Relaxed structures: ScN

In ScN, a fraction x of the N atoms was replaced by C. Every composition used one cell of 8 atoms with 4 of these sites, and the atoms and the lattice relaxed.

ScC (Fm-3m), relaxed in PBE:
{"group": "Fm-3m", "cell": {"a": 4.682}, "sites": [["C", "4a", 0, 0, 0], ["Sc", "4b", 0, 0, 0.5]]}
